Relaxed structures: In3GaAs4

Hydrostatic pressure was applied to In3GaAs4. The atoms and the lattice relaxed at each pressure.

In3GaAs4 (Amm2), relaxed in PBE (VASP):
{"group": "Amm2", "cell": {"a": 4.299, "b": 8.607, "c": 12.173}, "sites": [["As", "2a", 0, 0, 0.5092], ["As", "2a", 0, 0, 0.9999], ["As", "4e", 0.5, 0.2401, 0.745], ["Ga", "2b", 0.5, 0, 0.6253], ["In", "2b", 0.5, 0, 0.1256], ["In", "4d", 0, 0.2493, 0.375]]}

In3GaAs4 (Amm2), at 2 GPa, relaxed in PBE (VASP):
{"group": "Amm2", "cell": {"a": 4.246, "b": 8.506, "c": 12.028}, "sites": [["As", "2a", 0, 0, 0.5095], ["As", "2a", 0, 0, 0.9998], ["As", "4e", 0.5, 0.2397, 0.7448], ["Ga", "2b", 0.5, 0, 0.625], ["In", "2b", 0.5, 0, 0.126], ["In", "4d", 0, 0.2488, 0.375]]}

In3GaAs4 (Amm2), at 4 GPa, relaxed in PBE (VASP):
{"group": "Amm2", "cell": {"a": 4.201, "b": 8.42, "c": 11.905}, "sites": [["As", "2a", 0, 0, 0.5097], ["As", "2a", 0, 0, 0.9997], ["As", "4e", 0.5, 0.2394, 0.7447], ["Ga", "2b", 0.5, 0, 0.6248], ["In", "2b", 0.5, 0, 0.1262], ["In", "4d", 0, 0.2484, 0.375]]}

In3GaAs4 (Amm2), at 6 GPa, relaxed in PBE (VASP):
{"group": "Amm2", "cell": {"a": 4.162, "b": 8.344, "c": 11.797}, "sites": [["As", "2a", 0, 0, 0.5101], ["As", "2a", 0, 0, 0.9995], ["As", "4e", 0.5, 0.2392, 0.7446], ["Ga", "2b", 0.5, 0, 0.6247], ["In", "2b", 0.5, 0, 0.1264], ["In", "4d", 0, 0.2479, 0.3751]]}

In3GaAs4 (Amm2), at 8 GPa, relaxed in PBE (VASP):
{"group": "Amm2", "cell": {"a": 4.131, "b": 8.274, "c": 11.69}, "sites": [["As", "2a", 0, 0, 0.5102], ["As", "2a", 0, 0, 0.9998], ["As", "4e", 0.5, 0.2386, 0.7446], ["Ga", "2b", 0.5, 0, 0.6242], ["In", "2b", 0.5, 0, 0.1266], ["In", "4d", 0, 0.2478, 0.375]]}
